Relaxed structures: Ga5AlN6

In Ga5AlN6, one N atom in 24 (site 5 of 6) was replaced by C, O or P. All runs used one cell of 48 atoms, in which the atoms and the lattice relaxed.

C substituting for N (site 5 of 6) in Ga5AlN6 (P3m1), 1 in 24, spin-polarized, relaxed in PBEsol (VASP):
{"group": "P3m1", "cell": {"a": 6.347, "c": 15.525}, "sites": [["Al", "1b", "1/3", "2/3", 0.9993], ["Al", "3d", 0.338, 0.169, 0.0013], ["C", "1a", 0, 0, 0.9599], ["Ga", "1a", 0, 0, 0.1633], ["Ga", "1a", 0, 0, 0.4995], ["Ga", "1a", 0, 0, 0.8353], ["Ga", "1b", "1/3", "2/3", 0.3326], ["Ga", "1b", "1/3", "2/3", 0.6675], ["Ga", "3d", 0.0002, 0.5001, 0.4993], ["Ga", "3d", 0.0009, 0.5005, 0.1655], ["Ga", "3d", 0.3328, 0.1664, 0.332], ["Ga", "3d", 0.334, 0.167, 0.6665], ["Ga", "3d", 0.5006, 0.0011, 0.8353], ["N", "1a", 0, 0, 0.2899], ["N", "1a", 0, 0, 0.6251], ["N", "1b", "1/3", "2/3", 0.1222], ["N", "1b", "1/3", "2/3", 0.458], ["N", "1b", "1/3", "2/3", 0.7938], ["N", "3d", 0.0005, 0.5003, 0.2911], ["N", "3d", 0.0007, 0.5004, 0.625], ["N", "3d", 0.3332, 0.1666, 0.4578], ["N", "3d", 0.3355, 0.1678, 0.7915], ["N", "3d", 0.3362, 0.1681, 0.1237], ["N", "3d", 0.5, 0, 0.962]]}

O substituting for N (site 5 of 6) in Ga5AlN6 (P3m1), 1 in 24, relaxed in PBEsol (VASP):
{"group": "P3m1", "cell": {"a": 6.351, "c": 15.545}, "sites": [["Al", "1b", "1/3", "2/3", 0.0005], ["Al", "3d", 0.3408, 0.1704, 0.001], ["Ga", "1a", 0, 0, 0.1652], ["Ga", "1a", 0, 0, 0.4996], ["Ga", "1a", 0, 0, 0.8276], ["Ga", "1b", "1/3", "2/3", 0.3321], ["Ga", "1b", "1/3", "2/3", 0.6667], ["Ga", "3d", 0.0003, 0.5002, 0.4991], ["Ga", "3d", 0.0005, 0.5002, 0.1652], ["Ga", "3d", 0.0013, 0.5006, 0.8349], ["Ga", "3d", 0.3333, 0.1666, 0.3323], ["Ga", "3d", 0.3352, 0.1676, 0.6661], ["N", "1a", 0, 0, 0.2902], ["N", "1a", 0, 0, 0.6265], ["N", "1b", "1/3", "2/3", 0.1221], ["N", "1b", "1/3", "2/3", 0.4577], ["N", "1b", "1/3", "2/3", 0.7937], ["N", "3d", 0.0007, 0.5004, 0.6254], ["N", "3d", 0.0008, 0.5004, 0.9621], ["N", "3d", 0.3331, 0.1665, 0.1217], ["N", "3d", 0.3332, 0.1666, 0.4581], ["N", "3d", 0.3353, 0.1676, 0.7939], ["N", "3d", 0.5001, 0.0001, 0.2904], ["O", "1a", 0, 0, 0.9675]]}

P substituting for N (site 5 of 6) in Ga5AlN6 (P3m1), 1 in 24, relaxed in PBEsol (VASP):
{"group": "P3m1", "cell": {"a": 6.401, "c": 15.621}, "sites": [["Al", "1b", "1/3", "2/3", 0.0005], ["Al", "3d", 0.3657, 0.1828, 0.0067], ["Ga", "1a", 0, 0, 0.1636], ["Ga", "1a", 0, 0, 0.4996], ["Ga", "1a", 0, 0, 0.8147], ["Ga", "1b", "1/3", "2/3", 0.3339], ["Ga", "1b", "1/3", "2/3", 0.6671], ["Ga", "3d", 0.001, 0.5005, 0.4982], ["Ga", "3d", 0.0026, 0.5013, 0.169], ["Ga", "3d", 0.3318, 0.1659, 0.3328], ["Ga", "3d", 0.3386, 0.1693, 0.6631], ["Ga", "3d", 0.5013, 0.0026, 0.835], ["N", "1a", 0, 0, 0.2903], ["N", "1a", 0, 0, 0.6253], ["N", "1b", "1/3", "2/3", 0.1239], ["N", "1b", "1/3", "2/3", 0.458], ["N", "1b", "1/3", "2/3", 0.7947], ["N", "3d", 0.001, 0.5005, 0.2935], ["N", "3d", 0.0028, 0.5014, 0.623], ["N", "3d", 0.3327, 0.1664, 0.4581], ["N", "3d", 0.3398, 0.1699, 0.1275], ["N", "3d", 0.342, 0.171, 0.7873], ["N", "3d", 0.5006, 0.0012, 0.9632], ["P", "1a", 0, 0, 0.9556]]}
